Relaxed structures: HgZnSSe

Films of HgZnSSe with (11-20) faces were cut to different thicknesses. Each has the bulk's composition, and bare surfaces. Indices refer to the conventional cell of the ordered crystal (P3m1). The in-plane lattice was held at the bulk's, and all atoms relaxed.

The (11-20) surface of HgZnSSe (P3m1), 6.1 Å film, relaxed in PBEsol:
24
Lattice="13.4716 0 0 0 6.9939 0 0 0 17.0381" pbc="T T F"
Se 12.541 5.528 6.147
S 8.906 1.373 6.323
Se 5.847 5.735 6.424
S 2.726 1.209 6.572
Hg 10.217 6.365 6.729
Hg 0.382 0.628 6.812
Zn 6.817 0.829 6.952
Zn 3.622 6.183 7.081
Se 12.445 2.131 8.519
Zn 3.314 2.364 8.519
Se 5.822 2.404 8.519
Hg 9.696 2.407 8.519
Hg 13.32 4.622 8.519
S 2.574 4.671 8.519
Zn 6.701 4.781 8.519
S 9.041 4.849 8.519
Zn 3.622 6.183 9.957
Zn 6.817 0.829 10.086
Hg 0.382 0.628 10.226
Hg 10.217 6.365 10.309
S 2.726 1.209 10.467
Se 5.847 5.735 10.614
S 8.906 1.373 10.715
Se 12.541 5.528 10.891

The (11-20) surface of HgZnSSe (P3m1), 8.1 Å film, relaxed in PBEsol:
32
Lattice="13.4716 0 0 0 6.9939 0 0 0 19.0571" pbc="T T F"
Se 12.559 5.612 6.018
S 8.889 1.313 6.301
Se 5.844 5.757 6.416
S 2.758 1.169 6.661
Hg 10.232 6.324 6.747
Hg 0.398 0.64 6.879
Zn 6.83 0.812 7.06
Zn 3.672 6.171 7.231
Hg 13.47 4.685 8.319
Hg 9.812 2.353 8.399
Zn 6.709 4.724 8.426
Se 12.506 2.228 8.49
S 9.041 4.777 8.462
Zn 3.339 2.352 8.55
Se 5.84 2.387 8.597
S 2.61 4.646 8.575
S 2.61 1.149 10.482
Zn 3.339 5.849 10.507
Se 5.84 5.884 10.461
Zn 6.709 1.227 10.631
S 9.041 1.28 10.596
Se 12.506 5.725 10.567
Hg 13.47 1.188 10.738
Hg 9.812 5.85 10.658
Zn 3.672 2.674 11.826
Zn 6.83 4.309 11.997
Hg 0.398 4.137 12.178
Hg 10.232 2.827 12.31
S 2.758 4.666 12.396
Se 5.844 2.26 12.641
S 8.889 4.81 12.756
Se 12.559 2.115 13.039

The (11-20) surface of HgZnSSe (P3m1), 10.1 Å film, relaxed in PBEsol:
40
Lattice="13.4716 0 0 0 6.9939 0 0 0 21.0762" pbc="T T F"
Se 12.561 5.552 6.015
S 8.883 1.34 6.29
Se 5.852 5.739 6.466
S 2.797 1.178 6.722
Hg 10.267 6.39 6.678
Hg 0.474 0.54 6.779
Zn 6.836 0.807 7.049
Zn 3.694 6.171 7.293
Se 12.503 2.194 8.316
Hg 0.009 4.63 8.35
Hg 9.815 2.388 8.412
S 9.045 4.794 8.398
Zn 6.717 4.733 8.499
Zn 3.362 2.36 8.636
Se 5.844 2.401 8.567
S 2.619 4.643 8.635
S 2.646 1.169 10.538
Zn 6.677 1.199 10.538
S 9.008 1.234 10.538
Hg 0.068 1.271 10.538
Zn 3.332 5.847 10.538
Hg 9.902 5.814 10.538
Se 12.561 5.769 10.538
Se 5.839 5.856 10.538
Zn 3.362 2.36 12.44
S 2.619 4.643 12.441
Se 5.844 2.401 12.509
Zn 6.717 4.733 12.578
Hg 9.815 2.388 12.665
Hg 0.009 4.63 12.727
S 9.045 4.794 12.678
Se 12.503 2.194 12.761
Zn 3.694 6.171 13.783
Zn 6.836 0.807 14.027
Hg 0.474 0.54 14.297
S 2.797 1.178 14.354
Hg 10.267 6.39 14.398
Se 5.852 5.739 14.61
S 8.883 1.34 14.786
Se 12.561 5.552 15.061
